Relaxed structures: MgSiN2

In MgSiN2, a fraction x of the Si atoms was replaced by Ge. Every composition used one cell of 16 atoms with 4 of these sites, and the atoms and the lattice relaxed.

Mg4SiGe3N8 (P1), relaxed in r2SCAN:
16
Lattice="5.4395 0.0033 0.0001 0.0041 6.5703 -0.0038 0.0001 -0.003 5.1218" pbc="T T T"
Mg 0.455 0.809 0.011
Mg 3.181 2.51 0.015
Si 0.399 4.108 0.055
Ge 3.126 5.721 0.06
N 0.324 3.973 1.8
N 3.058 5.86 1.913
N 0.538 0.939 2.118
N 3.263 2.357 2.109
Ge 2.329 0.828 2.626
Ge 5.05 2.483 2.617
Mg 2.231 4.099 2.578
Mg 5 5.732 2.576
N 2.424 0.704 4.479
N 5.158 2.662 4.474
N 2.084 4.243 4.674
N 4.929 5.54 4.682
